Relaxed structures from a DFT study of As on N's site in Si2ON2 (Cmc21)

They can include metastable forms and reference structures, such as a clean host or a free molecule. Learned potentials proposed many of the starting structures, and made any amorphous part.

A periodic cell (AsN31O16Si32), relaxed in r2SCAN:
80
Lattice="8.8846 -5.5009 0 -8.8846 -5.5009 0 0 -5.5009 -9.712" pbc="T T T"
Si -2.822 -12.965 -9.67
Si -1.569 -10.198 -9.692
Si 7.35 -10.205 -9.707
Si -2.833 -7.438 -9.704
O 0.042 -15.336 -9.59
O 4.493 -12.528 -9.516
O 0.002 -9.834 -9.476
O -4.395 -12.615 -9.444
N 2.623 -14.39 -9.097
N -6.943 -11.694 -9.041
N 1.985 -11.643 -8.997
N 2.524 -8.901 -8.978
N -2.436 -14.473 -8.913
N -1.892 -11.718 -8.928
N 6.956 -11.698 -8.931
N -2.508 -8.96 -8.933
Si -5.927 -8.93 -7.405
Si 1.395 -6.482 -7.418
Si -1.501 -11.869 -7.26
Si 1.652 -11.751 -7.314
Si -2.881 -9.15 -7.263
Si 2.917 -9.022 -7.304
Si -1.616 -6.447 -7.259
Si 6.082 -9.133 -7.242
O -0.11 -7.085 -7.17
O 0.091 -12.128 -7.027
O -4.461 -9.516 -7.036
O 4.483 -9.37 -7.026
As -7.86 -9.858 -6.79
N 2.708 -12.906 -6.593
N 1.952 -10.232 -6.56
N 2.511 -7.496 -6.574
N -2.396 -13.132 -6.493
N -1.935 -10.371 -6.507
N -2.601 -7.629 -6.496
N -1.918 -4.919 -6.45
Si 1.588 -10.124 -4.884
Si -5.992 -7.389 -4.876
Si 2.864 -7.346 -4.893
Si -1.555 -10.216 -4.836
Si -2.895 -7.493 -4.81
Si 6.012 -7.445 -4.847
O 4.447 -7.032 -4.676
Si -1.64 -4.733 -4.743
O 0.01 -9.844 -4.612
Si 1.389 -4.588 -4.646
O -4.44 -7.149 -4.491
N -1.912 -11.734 -4.087
N 1.966 -11.642 -4.147
N -2.495 -8.998 -4.075
N 6.276 -8.975 -4.089
N -6.427 -8.874 -4.086
N 2.513 -8.872 -4.142
N -1.973 -6.265 -4.052
N 1.928 -6.136 -4.102
O -0.156 -4.38 -4.133
Si 2.882 -9.032 -2.469
Si -7.274 -6.3 -2.467
Si -2.856 -9.133 -2.402
Si -1.573 -6.378 -2.386
Si 7.351 -6.371 -2.418
Si 1.565 -6.295 -2.429
Si -2.878 -3.608 -2.397
Si 2.894 -3.545 -2.432
O 0.048 -12.158 -2.198
O -4.437 -9.433 -2.184
O 4.432 -9.372 -2.145
O 0.009 -6.662 -2.146
N -1.953 -10.382 -1.653
N 1.969 -10.285 -1.737
N 6.457 -7.622 -1.651
N -6.318 -7.523 -1.709
N 2.538 -7.509 -1.733
N 1.934 -4.772 -1.693
N -2.462 -7.638 -1.629
N -1.987 -4.873 -1.64
Si 2.929 -7.354 -0.078
Si -7.255 -4.647 -0.063
Si 1.579 -4.632 -0.018
Si 2.921 -1.905 -0.038

A periodic cell (AsN31O16Si32, charge +2), relaxed in r2SCAN:
80
Lattice="8.8846 -5.5009 0 -8.8846 -5.5009 0 0 -5.5009 -9.712" pbc="T T T"
Si -2.837 -12.934 -9.655
Si -1.521 -10.207 -9.684
Si 7.307 -10.169 -9.675
Si -2.812 -7.461 -9.583
O 0.015 -15.392 -9.537
O 0.046 -9.866 -9.469
O -4.412 -12.6 -9.45
N 2.554 -14.462 -9.173
N -6.919 -11.71 -9.07
O 4.362 -12.904 -9.046
N 1.962 -11.694 -9.036
N 2.554 -8.948 -9.012
N -2.448 -14.429 -8.877
N -1.914 -11.691 -8.899
N 6.878 -11.649 -8.858
N -2.349 -8.936 -8.881
Si -5.33 -8.547 -7.87
Si 1.564 -11.815 -7.368
Si 1.616 -6.3 -7.41
Si 2.902 -9.057 -7.333
Si -1.544 -11.872 -7.232
Si -2.638 -9.114 -7.215
Si 6.032 -9.068 -7.213
Si -1.565 -6.281 -7.196
O -4.271 -9.429 -7.099
O 0.044 -12.212 -7.038
O 4.455 -9.404 -7.019
O 0.043 -6.5 -7.024
As -7.85 -9.494 -6.816
N 2.511 -13.231 -6.695
N 1.974 -10.341 -6.595
N 2.52 -7.516 -6.594
N -2.486 -13.071 -6.455
N -2.374 -7.597 -6.464
N -1.836 -10.37 -6.446
N 6.948 -10.298 -6.402
Si 1.6 -10.213 -4.906
Si -6.002 -7.508 -4.914
Si 2.845 -7.393 -4.9
Si -1.528 -10.213 -4.763
Si -2.842 -7.464 -4.813
Si 5.962 -7.4 -4.795
O -4.441 -7.169 -4.785
Si -1.681 -4.662 -4.693
Si 1.368 -4.598 -4.668
O 0.048 -9.89 -4.56
O 4.395 -7.007 -4.621
N 1.935 -11.764 -4.2
N 2.54 -8.952 -4.193
N 1.843 -6.184 -4.176
O -0.161 -4.366 -4.152
N -6.373 -8.963 -4.101
N -2.466 -8.956 -4.05
N -1.968 -11.704 -4.022
N 6.26 -8.91 -4.012
N -2.042 -6.195 -4.013
Si 2.863 -9.113 -2.516
Si -7.344 -6.384 -2.504
Si 1.525 -6.311 -2.496
Si -2.846 -9.102 -2.379
Si 7.285 -6.363 -2.358
Si -1.596 -6.346 -2.366
Si 2.912 -3.59 -2.439
Si -2.932 -3.589 -2.334
O -4.421 -9.43 -2.158
O 8.864 -6.736 -2.181
O 4.391 -9.444 -2.096
O -0.013 -6.665 -2.144
N 1.888 -10.337 -1.802
N 2.547 -7.534 -1.822
N -6.351 -7.571 -1.732
N 1.95 -4.824 -1.726
N -1.956 -10.353 -1.615
N -2.475 -7.606 -1.608
N 6.29 -7.559 -1.557
N -1.973 -4.828 -1.614
Si 2.771 -7.416 -0.178
Si -7.316 -4.724 -0.123
Si 1.601 -4.652 -0.06
Si 2.926 -1.94 -0.068

A periodic cell (AsN31O16Si32, charge +4), relaxed in r2SCAN:
80
Lattice="8.8846 -5.5009 0 -8.8846 -5.5009 0 0 -5.5009 -9.712" pbc="T T T"
Si -2.795 -12.941 -9.705
Si 2.891 -12.895 -9.708
Si 2.936 -7.459 -9.702
O 0.054 -15.422 -9.382
O -4.36 -12.82 -9.356
O 4.456 -12.605 -9.404
O -0.014 -9.862 -9.427
N 1.955 -11.668 -8.952
N 6.969 -11.744 -8.954
N 2.48 -14.412 -8.909
N -1.943 -11.687 -8.937
N -6.793 -11.646 -8.917
N -2.529 -8.976 -8.939
N 2.433 -8.918 -8.948
N -2.26 -14.447 -8.828
Si 1.611 -11.802 -7.291
Si -1.578 -11.748 -7.295
Si 5.84 -9.151 -7.297
Si -2.868 -9.102 -7.267
Si 2.753 -9.079 -7.292
Si -5.957 -9.039 -7.27
Si -1.537 -6.407 -7.309
Si 1.658 -6.331 -7.29
As -0.545 -14.383 -7.161
O -0.002 -12.206 -7.062
O 4.336 -9.456 -7.044
O -4.443 -9.447 -6.953
O 0.07 -6.383 -7.026
N 6.952 -10.307 -6.554
N -2.257 -13.236 -6.524
N 2.467 -13.086 -6.498
N -1.965 -10.343 -6.478
N 1.871 -10.313 -6.507
N -2.425 -7.603 -6.509
N 2.506 -7.556 -6.513
O 0.072 -4.292 -4.996
Si 2.933 -7.446 -4.851
Si 1.713 -4.668 -4.911
Si -1.552 -10.191 -4.801
Si 1.568 -10.163 -4.81
Si -2.838 -7.466 -4.831
Si 6.117 -7.479 -4.793
Si -5.98 -7.388 -4.822
O 4.54 -7.168 -4.77
Si -1.539 -4.744 -4.796
O -4.4 -7.064 -4.659
O 0.003 -9.824 -4.57
N -1.866 -11.734 -4.082
N 1.958 -11.677 -4.078
N -2.514 -8.973 -4.077
N 6.477 -8.989 -4.069
N -6.344 -8.922 -4.102
N 2.532 -8.927 -4.094
N -1.858 -6.24 -4.095
N 2.03 -6.157 -4.13
Si -2.858 -9.125 -2.406
Si 2.909 -9.083 -2.422
Si -1.508 -6.385 -2.399
Si 7.365 -6.393 -2.399
Si -7.277 -6.335 -2.4
Si 1.627 -6.33 -2.431
Si -2.845 -3.638 -2.395
Si 2.907 -3.588 -2.404
O 4.471 -9.456 -2.196
O 0.064 -6.696 -2.212
O -4.42 -9.447 -2.131
O -8.839 -6.689 -2.113
N -1.917 -10.367 -1.66
N 1.963 -10.31 -1.661
N -6.309 -7.557 -1.661
N 2.563 -7.562 -1.671
N 6.404 -7.619 -1.662
N -1.91 -4.875 -1.665
N 1.935 -4.808 -1.682
N -2.436 -7.627 -1.64
Si 7.38 -4.782 -0.031
Si -7.229 -4.68 -0.003
Si -1.568 -4.675 -0.001
Si 1.548 -4.667 -0.016
Si -2.883 -1.971 -0.001

A periodic cell (AsN31O16Si32, charge -2), relaxed in r2SCAN:
80
Lattice="8.8846 -5.5009 0 -8.8846 -5.5009 0 0 -5.5009 -9.712" pbc="T T T"
Si -2.899 -12.966 -9.67
Si -1.62 -10.21 -9.683
Si 1.539 -10.175 -9.703
Si 7.272 -10.233 -9.655
Si -7.301 -10.15 -9.659
Si 2.817 -7.404 -9.651
Si -3.019 -7.456 -9.633
O -0.023 -15.4 -9.452
O -4.476 -12.671 -9.452
O -0.036 -9.909 -9.48
N 2.497 -14.337 -9.031
N -2.509 -8.977 -8.957
N -2.519 -14.469 -8.907
N -1.987 -11.723 -8.93
N 1.953 -11.664 -8.949
N 6.836 -11.715 -8.889
N -6.906 -11.619 -8.851
N 2.414 -8.917 -8.921
O -4.234 -7.805 -7.8
Si -5.587 -8.67 -7.493
Si 1.51 -11.855 -7.292
Si -1.602 -11.839 -7.254
Si -2.971 -9.059 -7.259
Si 2.789 -9.085 -7.253
Si 5.96 -9.111 -7.241
Si -1.587 -6.37 -7.238
O -0.04 -12.261 -7.11
O 0.011 -6.534 -7.117
Si 1.613 -6.208 -7.111
O 4.372 -9.414 -7.035
N -2.526 -13.101 -6.485
N 2.353 -13.104 -6.503
As -4.709 -10.432 -6.507
N 6.843 -10.369 -6.483
N -1.778 -10.313 -6.527
N 1.862 -10.344 -6.517
N 2.44 -7.606 -6.459
N -2.246 -7.684 -6.388
Si 1.599 -4.808 -5.017
Si -6.061 -7.518 -4.866
Si -1.556 -10.205 -4.844
Si 1.558 -10.241 -4.827
Si -2.855 -7.503 -4.83
Si 2.87 -7.501 -4.806
Si 6.022 -7.473 -4.804
Si -1.594 -4.73 -4.832
O -4.462 -7.224 -4.687
O -0.001 -4.479 -4.71
O 0.01 -9.924 -4.481
O 4.444 -7.288 -4.481
N -1.974 -11.709 -4.063
N 1.974 -11.735 -4.07
N -6.515 -8.985 -4.092
N 2.482 -9.014 -4.087
N 1.967 -6.237 -4.088
N -2.467 -8.981 -4.03
N 6.446 -8.964 -4.044
N -2.044 -6.202 -4.046
Si 1.498 -6.335 -2.461
Si -2.905 -9.135 -2.391
Si 2.83 -9.11 -2.413
Si -7.318 -6.351 -2.404
Si -1.659 -6.36 -2.397
Si 7.283 -6.37 -2.381
Si -2.869 -3.585 -2.379
Si 2.801 -3.61 -2.437
O -0.01 -12.133 -2.18
O -4.497 -9.414 -2.212
O 4.418 -9.361 -2.175
O -0.075 -6.63 -2.221
N 2.314 -7.625 -1.73
N 1.909 -4.854 -1.659
N -2.005 -10.372 -1.611
N 1.954 -10.363 -1.627
N -6.438 -7.604 -1.625
N -2.532 -7.625 -1.628
N 6.458 -7.635 -1.602
N -2.023 -4.877 -1.629
O 4.372 -6.911 -0.331
Si 2.829 -7.354 -0.128

A periodic cell (AsN31O16Si32, charge -4), relaxed in r2SCAN:
80
Lattice="8.8846 -5.5009 0 -8.8846 -5.5009 0 0 -5.5009 -9.712" pbc="T T T"
Si -2.897 -12.966 -9.692
Si 2.946 -12.913 -9.678
Si -1.581 -10.202 -9.671
Si 1.59 -10.167 -9.699
Si 7.451 -10.137 -9.662
Si -2.814 -7.411 -9.704
Si 2.813 -7.377 -9.66
O -4.462 -12.582 -9.499
O 4.517 -12.48 -9.512
Si -7.403 -10.078 -9.51
O -0.003 -9.888 -9.44
N -2.57 -14.478 -8.968
N 7.035 -11.709 -8.985
N -1.953 -11.721 -8.928
N 1.986 -11.661 -8.936
N -2.519 -8.954 -8.945
N -6.193 -8.904 -8.946
N 2.485 -8.922 -8.934
N -6.966 -11.676 -8.833
As 0.139 -15.11 -7.605
Si -1.56 -11.839 -7.256
Si 1.62 -11.767 -7.256
Si -2.918 -9.063 -7.253
Si 6.051 -9.143 -7.266
Si 2.879 -9.033 -7.26
Si -1.43 -6.309 -7.303
O 4.45 -9.361 -7.077
Si -6.123 -9.068 -7.147
Si 1.366 -6.321 -7.089
O 0.027 -11.966 -6.989
O -4.469 -9.394 -6.985
O -0.067 -7.208 -7.044
N -2.425 -13.122 -6.504
N 2.589 -12.923 -6.509
N -2 -10.341 -6.51
N 1.968 -10.264 -6.491
N -2.531 -7.561 -6.533
N 2.543 -7.576 -6.483
N -2.204 -4.976 -6.378
Si 1.649 -4.814 -5.328
Si -2.891 -7.423 -4.868
Si -1.588 -10.172 -4.849
Si 1.586 -10.144 -4.82
Si 6.104 -7.484 -4.831
Si -6.036 -7.412 -4.817
Si 2.921 -7.441 -4.83
Si -1.513 -4.76 -4.836
O 0.076 -4.55 -4.662
O -0.01 -9.839 -4.62
O 4.529 -7.249 -4.585
O -4.447 -7.089 -4.534
N -1.927 -11.691 -4.089
N 6.55 -8.956 -4.053
N -6.475 -8.908 -4.137
N -2.519 -8.948 -4.085
N 2.134 -6.146 -4.079
N 1.961 -11.637 -4.049
N 2.494 -8.929 -4.027
N -1.942 -6.239 -4.045
Si 1.651 -6.307 -2.466
Si 2.771 -3.546 -2.487
Si -2.925 -9.109 -2.408
Si 2.916 -9.088 -2.351
Si -1.526 -6.388 -2.402
Si 7.308 -6.292 -2.396
Si -7.27 -6.248 -2.355
Si -2.776 -3.6 -2.412
O 0.013 -12.026 -2.198
O -4.52 -9.312 -2.225
O 4.527 -9.349 -2.237
O 0.062 -6.67 -2.225
N 1.932 -4.807 -1.656
N -2.142 -10.39 -1.623
N -6.472 -7.579 -1.624
N -2.467 -7.61 -1.642
N 6.495 -7.618 -1.649
N 2.551 -7.546 -1.641
N -1.919 -4.877 -1.634
N 2.164 -10.364 -1.537
O 0.02 -9.728 -0.618

A periodic cell (AsN31O16Si32, charge -3, atomic moments summing to 0.5 μB), relaxed in r2SCAN:
80
Lattice="8.8846 -5.5009 0 -8.8846 -5.5009 0 0 -5.5009 -9.712" pbc="T T T"
Si -7.307 -10.16 -9.668
Si -1.602 -10.228 -9.68
Si 2.848 -7.404 -9.67
Si -2.862 -12.989 -9.649
Si 7.262 -10.279 -9.627
O -4.439 -12.68 -9.456
O -0.02 -9.892 -9.528
Si -3.129 -7.494 -9.519
O -0.033 -15.444 -9.423
N 2.472 -14.316 -9.055
N 1.921 -11.657 -8.97
N -1.932 -11.753 -8.913
N 6.779 -11.733 -8.852
N -6.903 -11.645 -8.91
N -2.46 -9.01 -8.922
N 6.385 -8.99 -8.882
N 2.456 -8.93 -8.948
O -4.199 -7.79 -7.965
Si -5.559 -8.661 -7.525
Si 1.525 -11.843 -7.3
Si 2.818 -9.104 -7.271
Si -1.575 -11.877 -7.229
Si 5.991 -9.155 -7.216
Si -2.944 -9.126 -7.237
O 0.01 -6.707 -7.197
Si -1.572 -6.419 -7.224
Si 1.599 -6.234 -7.154
O -0.01 -12.305 -7.073
O 4.399 -9.476 -7.038
N 2.483 -13.003 -6.538
As -4.707 -10.41 -6.54
N -1.757 -10.355 -6.497
N 1.832 -10.319 -6.542
N 2.478 -7.628 -6.511
N 6.377 -7.638 -6.463
N -1.98 -4.899 -6.453
N -2.281 -7.714 -6.376
Si 1.529 -4.647 -5.137
Si -6.042 -7.494 -4.867
Si 2.846 -7.44 -4.854
Si -1.56 -10.246 -4.812
Si 1.551 -10.216 -4.846
Si -2.867 -7.539 -4.811
Si 6 -7.494 -4.786
Si -1.606 -4.752 -4.776
O -4.449 -7.202 -4.638
O 0 -9.931 -4.465
O 4.426 -7.253 -4.502
O -0.048 -4.489 -4.505
N 1.948 -6.155 -4.177
N 1.97 -11.706 -4.087
N 2.463 -8.969 -4.122
N -6.492 -8.925 -4.064
N -1.975 -11.749 -4.03
N -2.47 -9.016 -4.007
N 6.367 -8.999 -4.025
N -2.059 -6.242 -4.031
Si 1.496 -6.274 -2.546
Si -2.885 -9.162 -2.362
Si 2.782 -9.083 -2.445
Si -1.658 -6.372 -2.389
Si -7.325 -6.347 -2.416
Si 2.831 -3.575 -2.445
Si 7.266 -6.428 -2.338
Si -2.917 -3.599 -2.346
O -0.013 -12.181 -2.178
O -4.477 -9.409 -2.163
O 4.363 -9.362 -2.159
O -0.067 -6.579 -2.229
N 2.276 -7.589 -1.785
N 1.901 -10.335 -1.654
N 1.929 -4.829 -1.686
N -1.997 -10.41 -1.588
N -2.48 -7.661 -1.602
N -6.402 -7.572 -1.635
N -2.075 -4.907 -1.609
N 6.42 -7.668 -1.547
O 4.322 -6.883 -0.389
Si 2.778 -7.335 -0.179
Si 1.556 -4.663 -0.024

A periodic cell (AsN31O16Si32, charge -1, atomic moments summing to 0.5 μB), relaxed in r2SCAN:
80
Lattice="8.8846 -5.5009 0 -8.8846 -5.5009 0 0 -5.5009 -9.712" pbc="T T T"
Si 1.592 -10.122 -9.702
Si 2.888 -7.356 -9.7
O -0.008 -15.328 -9.582
O -4.407 -12.581 -9.476
O 4.497 -12.591 -9.505
O 0.002 -9.866 -9.496
N -2.52 -14.499 -8.985
N 2.539 -14.371 -9.026
N -1.886 -11.748 -8.964
N 6.947 -11.739 -9.02
N -6.967 -11.643 -8.973
N 2.024 -11.617 -8.956
N -2.508 -8.998 -8.975
N 2.469 -8.851 -8.943
Si 1.32 -6.412 -7.353
Si -1.5 -11.897 -7.295
Si 1.667 -11.757 -7.281
Si -2.895 -9.178 -7.301
Si 6.014 -9.16 -7.298
Si -5.988 -9 -7.329
Si 2.843 -8.972 -7.274
Si -1.689 -6.453 -7.329
O -0.169 -7.075 -7.222
O -4.467 -9.542 -7.075
O 0.096 -12.129 -7.046
O 4.41 -9.265 -7.034
N -2.385 -13.166 -6.55
N 2.703 -12.922 -6.552
N 6.769 -10.491 -6.554
As 0.848 -4.327 -6.619
N -1.938 -10.396 -6.545
N 1.935 -10.227 -6.532
N -2.614 -7.668 -6.544
N 2.429 -7.459 -6.526
Si -1.574 -10.229 -4.872
Si 1.576 -10.117 -4.857
Si -2.845 -7.455 -4.854
Si 6.048 -7.505 -4.895
Si 2.869 -7.336 -4.866
Si -1.393 -4.709 -4.854
Si -5.94 -7.365 -4.845
O 4.474 -7.115 -4.71
O -0.009 -9.865 -4.61
O -4.384 -7.07 -4.497
Si 1.413 -4.547 -4.51
N -1.917 -11.752 -4.131
N 1.994 -11.624 -4.114
N -2.51 -8.996 -4.12
N 6.383 -9.012 -4.149
N 2.472 -8.852 -4.11
N -1.834 -6.274 -4.13
N -6.34 -8.843 -4.034
N 2.02 -6.103 -4.041
O -0.039 -4.384 -3.772
Si 7.341 -6.384 -2.461
Si -2.842 -3.644 -2.479
Si -2.832 -9.112 -2.44
Si 2.891 -9.032 -2.449
Si -1.502 -6.367 -2.449
Si -7.277 -6.287 -2.442
Si 1.614 -6.285 -2.389
Si 2.929 -3.513 -2.376
O 0.042 -12.148 -2.217
O 4.453 -9.398 -2.229
O -4.402 -9.38 -2.127
O 0.063 -6.675 -2.103
N -1.947 -10.385 -1.708
N 1.967 -10.274 -1.696
N -2.426 -7.62 -1.681
N 6.442 -7.644 -1.71
N -6.344 -7.502 -1.657
N 2.564 -7.519 -1.688
N -1.981 -4.896 -1.672
N 2.005 -4.771 -1.641
Si -2.839 -7.466 -0.014
Si 2.92 -7.368 -0.026
Si -1.567 -4.729 -0.019
Si 7.307 -4.722 -0.036
Si -7.299 -4.619 -0.024
Si -2.838 -1.986 -0.049

A periodic cell (AsN31O16Si32, charge +3, atomic moments summing to 0.6 μB), relaxed in r2SCAN:
80
Lattice="8.8846 -5.5009 0 -8.8846 -5.5009 0 0 -5.5009 -9.712" pbc="T T T"
Si -2.83 -12.918 -9.672
Si -1.512 -10.198 -9.694
Si 7.274 -10.176 -9.683
Si -2.831 -7.476 -9.604
O -0.011 -15.439 -9.467
O 0.049 -9.828 -9.466
O -4.401 -12.567 -9.449
N 2.457 -14.46 -9.073
O 4.328 -12.938 -9.051
N -6.912 -11.71 -9.019
N 1.949 -11.672 -9.022
N 2.565 -8.943 -8.999
N -2.464 -14.419 -8.898
N -1.893 -11.687 -8.912
N 6.834 -11.653 -8.876
N -2.373 -8.945 -8.892
Si -5.328 -8.532 -7.846
Si 1.556 -11.777 -7.357
Si 1.558 -6.457 -7.407
Si 2.922 -9.087 -7.324
Si -1.549 -11.858 -7.241
Si -2.647 -9.115 -7.221
Si 6.032 -9.057 -7.234
Si -1.606 -6.285 -7.223
O -4.286 -9.432 -7.084
O 0.044 -12.203 -7.02
O 4.467 -9.422 -7.007
O 0.009 -6.522 -7.037
As -7.921 -9.281 -6.868
N 2.491 -13.205 -6.676
N 1.976 -10.333 -6.57
N 2.52 -7.555 -6.564
N -2.479 -13.068 -6.469
N -1.833 -10.36 -6.453
N -2.399 -7.593 -6.477
N 6.963 -10.289 -6.444
Si 1.594 -10.208 -4.88
Si -5.995 -7.484 -4.891
Si 2.878 -7.433 -4.874
Si -1.527 -10.203 -4.768
Si -2.84 -7.455 -4.818
Si 5.99 -7.404 -4.803
O -4.438 -7.132 -4.787
Si -1.665 -4.665 -4.739
Si 1.469 -4.65 -4.709
O 0.046 -9.87 -4.555
O 4.419 -7.034 -4.617
O -0.092 -4.346 -4.361
N 1.925 -11.761 -4.176
N 2.553 -8.971 -4.158
N 1.884 -6.211 -4.168
N -6.345 -8.969 -4.119
N -2.474 -8.95 -4.06
N -1.95 -11.7 -4.032
N 6.3 -8.917 -4.024
N -2.006 -6.188 -4.037
Si 2.874 -9.134 -2.483
Si -7.354 -6.39 -2.484
Si 1.538 -6.324 -2.482
Si -2.845 -9.092 -2.388
Si 7.283 -6.36 -2.362
Si -1.585 -6.341 -2.381
Si 2.917 -3.593 -2.436
Si -2.919 -3.595 -2.349
O -4.418 -9.425 -2.155
O -0.003 -6.668 -2.164
O -0.027 -1.239 -2.157
O -4.478 -3.962 -2.087
N 1.887 -10.349 -1.76
N 2.538 -7.558 -1.784
N -6.358 -7.577 -1.715
N 1.954 -4.828 -1.726
N -1.945 -10.342 -1.629
N -2.478 -7.591 -1.625
N 6.276 -7.558 -1.575
N -1.943 -4.821 -1.631
Si 2.731 -7.419 -0.14
Si -7.346 -4.741 -0.096
Si 1.597 -4.634 -0.061
Si 2.95 -1.94 -0.057

A periodic cell (AsN31O16Si32, charge +3, atomic moments summing to 0.6 μB), relaxed in r2SCAN:
80
Lattice="8.8846 -5.5009 0 -8.8846 -5.5009 0 0 -5.5009 -9.712" pbc="T T T"
Si -2.795 -12.912 -9.692
Si -1.481 -10.204 -9.699
Si 7.223 -10.214 -9.696
Si -2.87 -7.532 -9.64
O -0.052 -15.494 -9.456
O -4.359 -12.518 -9.474
O 0.067 -9.782 -9.483
O 4.279 -13.058 -9.087
N -6.902 -11.696 -8.994
N 1.978 -11.598 -8.974
N 2.594 -8.891 -8.981
N -2.485 -14.433 -8.927
N -1.817 -11.712 -8.924
N 6.743 -11.685 -8.909
N -2.391 -8.982 -8.897
N 2.259 -14.421 -8.828
Si -5.344 -8.472 -7.723
Si 1.466 -6.449 -7.393
Si 1.64 -11.705 -7.287
Si 6.04 -9.067 -7.259
Si 2.923 -9.009 -7.298
Si -1.663 -6.373 -7.271
Si -1.469 -11.872 -7.248
Si -2.696 -9.166 -7.225
O -4.333 -9.51 -7.098
O -0.085 -6.798 -7.146
O 0.124 -12.182 -6.995
As -8.046 -9.415 -7.024
O 4.471 -9.358 -6.972
N 2.726 -12.942 -6.612
N -2.391 -13.102 -6.487
N -1.821 -10.379 -6.462
N 6.967 -10.344 -6.513
N 1.952 -10.215 -6.538
N -2.531 -7.618 -6.491
N 2.522 -7.48 -6.545
Si 1.594 -10.132 -4.851
Si -5.913 -7.359 -4.858
Si 2.925 -7.397 -4.871
Si -1.514 -10.213 -4.775
Si -2.815 -7.455 -4.798
Si 6.063 -7.436 -4.827
Si -1.598 -4.697 -4.821
Si 1.622 -4.61 -4.76
O 0.017 -4.306 -4.692
O 4.489 -7.082 -4.636
O 0.04 -9.832 -4.527
O -4.367 -7.045 -4.548
N 1.961 -11.674 -4.139
N -2.472 -8.969 -4.073
N 6.395 -8.957 -4.056
N -6.298 -8.883 -4.129
N 2.539 -8.898 -4.114
N -1.861 -6.213 -4.081
N 1.995 -6.143 -4.129
N -1.902 -11.723 -4.045
Si 2.897 -9.094 -2.454
Si -7.323 -6.34 -2.457
Si -2.826 -9.092 -2.4
Si 7.307 -6.374 -2.371
Si -1.52 -6.349 -2.399
Si 1.607 -6.28 -2.448
Si -2.874 -3.626 -2.387
Si 2.946 -3.538 -2.433
O 0.064 -6.642 -2.166
O 0.005 -12.208 -2.14
O 4.439 -9.462 -2.14
O -4.398 -9.393 -2.142
N 1.919 -10.3 -1.702
N -6.329 -7.53 -1.702
N 2.547 -7.549 -1.699
N 1.986 -4.774 -1.71
N -1.95 -10.361 -1.647
N -2.421 -7.594 -1.647
N 6.302 -7.592 -1.604
N -1.909 -4.84 -1.644
Si -7.364 -4.747 -0.053
Si 2.66 -7.407 -0.047
Si 1.626 -4.579 -0.04
Si 2.981 -1.893 -0.041

A periodic cell (AsN31O16Si32, charge +3, atomic moments summing to 0.7 μB), relaxed in r2SCAN:
80
Lattice="8.8846 -5.5009 0 -8.8846 -5.5009 0 0 -5.5009 -9.712" pbc="T T T"
Si -2.811 -12.912 -9.685
Si -1.496 -10.195 -9.699
Si 7.219 -10.215 -9.694
Si -2.893 -7.519 -9.629
O -4.379 -12.544 -9.467
O 0.059 -9.79 -9.491
O -0.056 -15.524 -9.446
O 4.269 -13.041 -9.082
N -6.914 -11.727 -9.006
N 1.946 -11.638 -8.988
N 2.602 -8.935 -8.985
N -2.468 -14.425 -8.916
N 2.287 -14.446 -8.904
N -1.848 -11.7 -8.922
N 6.725 -11.673 -8.892
N -2.393 -8.965 -8.892
Si -5.374 -8.508 -7.758
Si 1.464 -6.498 -7.409
Si 1.61 -11.748 -7.303
Si 2.944 -9.059 -7.302
Si 6.062 -9.062 -7.252
Si -1.646 -6.385 -7.267
Si -1.502 -11.859 -7.246
Si -2.712 -9.155 -7.224
O -0.086 -6.861 -7.167
O -4.343 -9.514 -7.111
O 0.086 -12.178 -6.994
As -8.142 -9.46 -6.991
O 4.501 -9.415 -6.97
N 2.65 -13.028 -6.629
N 2.522 -7.523 -6.557
N -2.424 -13.089 -6.479
N -1.845 -10.369 -6.457
N 1.971 -10.268 -6.546
N -2.548 -7.604 -6.487
N -1.796 -4.811 -6.506
Si 1.588 -10.173 -4.863
Si -5.96 -7.415 -4.875
Si 2.893 -7.419 -4.873
Si -1.528 -10.213 -4.773
Si -2.851 -7.463 -4.797
Si 6.018 -7.425 -4.82
Si -1.618 -4.686 -4.763
Si 1.526 -4.631 -4.727
O -4.413 -7.089 -4.581
O 4.448 -7.059 -4.632
O 0.034 -9.854 -4.547
O -0.045 -4.304 -4.446
N 1.928 -11.72 -4.151
N -2.477 -8.966 -4.065
N 6.32 -8.954 -4.055
N -6.325 -8.933 -4.139
N 2.535 -8.936 -4.129
N -1.929 -6.211 -4.07
N 1.928 -6.182 -4.149
N -1.932 -11.721 -4.041
Si 2.867 -9.122 -2.462
Si -7.349 -6.375 -2.467
Si 1.566 -6.309 -2.462
Si -2.843 -9.097 -2.395
Si 7.284 -6.379 -2.369
Si -1.559 -6.348 -2.392
Si -2.916 -3.622 -2.375
Si 2.925 -3.575 -2.443
O -4.414 -9.415 -2.154
O 0.022 -6.654 -2.163
O -4.479 -3.971 -2.108
O -0.023 -1.232 -2.143
N 1.889 -10.334 -1.719
N -6.352 -7.566 -1.71
N 2.518 -7.57 -1.727
N 1.972 -4.812 -1.717
N -1.96 -10.361 -1.641
N -2.453 -7.597 -1.64
N 6.271 -7.585 -1.597
N -1.937 -4.834 -1.642
Si 2.65 -7.433 -0.077
Si -7.368 -4.769 -0.062
Si 1.614 -4.612 -0.047
Si 2.966 -1.93 -0.05
